Relaxed structures: CuInCl4

In CuInCl4 at 6 GPa, every In atom was replaced by Al or Sc. Each began in the structure of CuInCl4, and the atoms and the lattice relaxed at 6 GPa within its symmetry.

CuInCl4 (Cmmm), at 6 GPa, relaxed in PBEsol (VASP):
{"group": "Cmmm", "cell": {"a": 7.938, "b": 8.309, "c": 3.643}, "sites": [["Cl", "4h", 0.1925, 0, 0.5], ["Cl", "4i", 0, 0.2889, 0], ["Cu", "2a", 0, 0, 0], ["In", "2c", 0, 0.5, 0.5]]}

CuAlCl4 (Cmmm), at 6 GPa, relaxed in PBEsol (VASP):
{"group": "Cmmm", "cell": {"a": 7.628, "b": 8.17, "c": 3.433}, "sites": [["Al", "2c", 0, 0.5, 0.5], ["Cl", "4h", 0.2066, 0, 0.5], ["Cl", "4i", 0, 0.3067, 0], ["Cu", "2a", 0, 0, 0]]}

CuScCl4 (Cmmm), at 6 GPa, relaxed in PBEsol (VASP):
{"group": "Cmmm", "cell": {"a": 7.902, "b": 8.21, "c": 3.561}, "sites": [["Cl", "4h", 0.1972, 0, 0.5], ["Cl", "4i", 0, 0.294, 0], ["Cu", "2a", 0, 0, 0], ["Sc", "2c", 0, 0.5, 0.5]]}
